Relaxed structures: HfTiAs2Br2

Biaxial strain was applied to a sheet of HfTiAs2Br2 in its plane. Positive strain is tensile. Only the atoms relaxed in the strained cells.

A sheet of HfTiAs2Br2, relaxed in PBE (GPAW):
6
Lattice="3.7191 0 0 0 6.4397 0 0 0 16.251" pbc="T T F"
As 0 4.367 6.506
As 1.86 0.995 6.577
Hf 1.86 3.235 7.931
Ti 0 6.423 7.88
Br 1.86 5.388 9.719
Br 0 2.131 9.758

A sheet of HfTiAs2Br2, +1% biaxial strain in its plane, relaxed in PBE (GPAW):
6
Lattice="3.7565 0 0 0 6.5046 0 0 0 16.251" pbc="T T F"
As 0 4.41 6.523
As 1.878 1.006 6.598
Hf 1.878 3.269 7.927
Ti 0 6.486 7.875
Br 0 2.156 9.742
Br 1.878 5.44 9.706

A sheet of HfTiAs2Br2, +2% biaxial strain in its plane, relaxed in PBE (GPAW):
6
Lattice="3.7937 0 0 0 6.569 0 0 0 16.251" pbc="T T F"
As 0 4.453 6.539
As 1.897 1.016 6.62
Hf 1.897 3.304 7.922
Ti 0 6.547 7.87
Br 0 2.182 9.727
Br 1.897 5.49 9.693

A sheet of HfTiAs2Br2, +4% biaxial strain in its plane, relaxed in PBE (GPAW):
6
Lattice="3.8681 0 0 0 6.6978 0 0 0 16.251" pbc="T T F"
As 0 4.537 6.57
As 1.934 1.036 6.667
Hf 1.934 3.374 7.912
Ti 0 6.668 7.859
Br 0 2.238 9.697
Br 1.934 5.589 9.667
